Relaxed structures: Pd4GeSi

In Pd4GeSi, every Ge atom was replaced by V, Hf or Pb. Each began in the structure of Pd4GeSi, and the atoms and the lattice relaxed within its symmetry.

Pd4PbSi (Pmmn), held on the lattice of Pd4GeSi, relaxed in PBE (VASP):
{"group": "Pmmn", "origin": 2, "cell": {"a": 4.375, "b": 5.67, "c": 7.21}, "sites": [["Pb", "2b", 0.25, 0.75, 0.4274], ["Pd", "2a", 0.25, 0.25, 0.3674], ["Pd", "2b", 0.25, 0.75, 0.071], ["Pd", "4e", 0.25, 0.0079, 0.7624], ["Si", "2a", 0.25, 0.25, 0.0514]]}
